Relaxed structures: BaSnO3

In BaSnO3, one Ba atom in 8 was replaced by Ca, Sr or La. All runs used one cell of 40 atoms, in which the atoms and the lattice relaxed.

Ca substituting for Ba in BaSnO3 (Pm-3m), 1 in 8, relaxed in PBEsol (VASP):
40
Lattice="-5.8348 3.3686 4.7533 -0.0001 -6.738 4.7538 5.8354 3.369 4.7537" pbc="T T T"
O 1.408 -0.985 2.42
O -1.551 -0.73 2.422
O 0.15 1.705 2.418
Sn 0.003 -0.002 3.543
Ba -2.91 -1.661 4.745
Ba 2.896 -1.696 4.745
Ba 0.024 3.35 4.745
O -0.153 -1.694 4.761
O 1.548 0.71 4.758
O -1.384 0.981 4.759
Sn 0.002 -3.403 5.931
Sn -2.942 1.698 5.931
Sn 2.949 1.698 5.931
Ba 2.891 -5.059 7.121
O -1.558 -2.676 7.109
O 1.395 -2.406 7.125
Ba -5.82 0.024 7.121
O -2.774 -0.008 7.123
Ba 0.003 -0.003 7.105
O 3.098 -0.019 7.107
O 1.387 2.403 7.125
O -1.532 2.685 7.11
Ba 2.938 5.027 7.121
Sn -2.934 -1.699 8.316
Sn 2.94 -1.698 8.316
Sn 0.003 3.389 8.316
O -3.257 -3.38 9.489
O 2.736 -3.361 9.514
O 4.558 -1.135 9.487
O -1.378 -1.01 9.51
O -4.273 -0.688 9.511
O 1.567 -0.693 9.509
O -0.18 1.7 9.512
O 1.547 4.045 9.51
O -1.291 4.512 9.487
Sn 0.003 -0.002 10.671
O 0.184 -1.62 11.95
O -1.486 0.648 11.953
O 1.312 0.961 11.953
Ca 0.004 -0.003 13.933

Sr substituting for Ba in BaSnO3 (Pm-3m), 1 in 8, relaxed in PBEsol (VASP):
{"group": "Pm-3m", "cell": {"a": 8.252}, "sites": [["Ba", "1b", 0.5, 0.5, 0.5], ["Ba", "3c", 0, 0.5, 0.5], ["Ba", "3d", 0, 0, 0.5], ["O", "12i", 0, 0.2471, 0.2471], ["O", "12j", 0.2495, 0.2495, 0.5], ["Sn", "8g", 0.2493, 0.2493, 0.2493], ["Sr", "1a", 0, 0, 0]]}

La substituting for Ba in BaSnO3 (Pm-3m), 1 in 8, relaxed in PBEsol (VASP):
{"group": "Pm-3m", "cell": {"a": 8.294}, "sites": [["Ba", "1b", 0.5, 0.5, 0.5], ["Ba", "3c", 0, 0.5, 0.5], ["Ba", "3d", 0, 0, 0.5], ["La", "1a", 0, 0, 0], ["O", "12i", 0, 0.2399, 0.2399], ["O", "12j", 0.248, 0.248, 0.5], ["Sn", "8g", 0.2494, 0.2494, 0.2494]]}
